Relaxed structures: Pt7Ag

One point defect at a time was put into Pt7Ag: Pt-on-Ag antisite; Pt vacancy (next to 12 Pt); Pt vacancy (next to 2 Ag and 10 Pt). The perfect cell has 32 atoms. Its lattice was held, and the atoms relaxed.

A neutral Pt-on-Ag antisite in Pt7Ag (Fm-3m), 32-atom cell, relaxed in r2SCAN:
{"group": "Pm-3m", "cell": {"a": 7.902}, "sites": [["Ag", "3d", 0, 0, 0.5], ["Pt", "1a", 0, 0, 0], ["Pt", "1b", 0.5, 0.5, 0.5], ["Pt", "3c", 0, 0.5, 0.5], ["Pt", "12i", 0, 0.2495, 0.2495], ["Pt", "12j", 0.2509, 0.2509, 0.5]]}

A neutral Pt-on-Ag antisite in Pt7Ag (Fm-3m), 32-atom cell, relaxed in PBEsol:
{"group": "Pm-3m", "cell": {"a": 7.854}, "sites": [["Ag", "3d", 0, 0, 0.5], ["Pt", "1a", 0, 0, 0], ["Pt", "1b", 0.5, 0.5, 0.5], ["Pt", "3c", 0, 0.5, 0.5], ["Pt", "12i", 0, 0.2496, 0.2496], ["Pt", "12j", 0.2508, 0.2508, 0.5]]}

A neutral Pt vacancy (next to 12 Pt) in Pt7Ag (Fm-3m), 32-atom cell, relaxed in r2SCAN:
{"group": "Pm-3m", "cell": {"a": 7.902}, "sites": [["Ag", "1b", 0.5, 0.5, 0.5], ["Ag", "3d", 0, 0, 0.5], ["Pt", "3c", 0, 0.5, 0.5], ["Pt", "12i", 0, 0.2443, 0.2443], ["Pt", "12j", 0.2482, 0.2482, 0.5]]}

A neutral Pt vacancy (next to 12 Pt) in Pt7Ag (Fm-3m), 32-atom cell, relaxed in PBEsol:
{"group": "Pm-3m", "cell": {"a": 7.854}, "sites": [["Ag", "1b", 0.5, 0.5, 0.5], ["Ag", "3d", 0, 0, 0.5], ["Pt", "3c", 0, 0.5, 0.5], ["Pt", "12i", 0, 0.2449, 0.2449], ["Pt", "12j", 0.2484, 0.2484, 0.5]]}

A neutral Pt vacancy (next to 2 Ag and 10 Pt) in Pt7Ag (Fm-3m), 32-atom cell, relaxed in r2SCAN:
{"group": "Cmmm", "cell": {"a": 11.176, "b": 11.176, "c": 7.902}, "sites": [["Ag", "4h", 0.248, 0, 0.5], ["Ag", "4i", 0, 0.2608, 0], ["Pt", "2a", 0, 0, 0], ["Pt", "2c", 0, 0.5, 0.5], ["Pt", "2d", 0, 0, 0.5], ["Pt", "4e", 0.25, 0.25, 0], ["Pt", "4f", 0.25, 0.25, 0.5], ["Pt", "4g", 0.2416, 0.5, 0], ["Pt", "4j", 0, 0.2503, 0.5], ["Pt", "16r", 0.1234, 0.3778, 0.2498], ["Pt", "16r", 0.1254, 0.1258, 0.2462]]}

A neutral Pt vacancy (next to 2 Ag and 10 Pt) in Pt7Ag (Fm-3m), 32-atom cell, relaxed in PBEsol:
{"group": "Cmmm", "cell": {"a": 11.107, "b": 11.107, "c": 7.854}, "sites": [["Ag", "4h", 0.2483, 0, 0.5], ["Ag", "4i", 0, 0.2601, 0], ["Pt", "2a", 0, 0, 0], ["Pt", "2c", 0, 0.5, 0.5], ["Pt", "2d", 0, 0, 0.5], ["Pt", "4e", 0.25, 0.25, 0], ["Pt", "4f", 0.25, 0.25, 0.5], ["Pt", "4g", 0.2426, 0.5, 0], ["Pt", "4j", 0, 0.2504, 0.5], ["Pt", "16r", 0.1236, 0.3776, 0.2496], ["Pt", "16r", 0.1252, 0.1257, 0.2467]]}
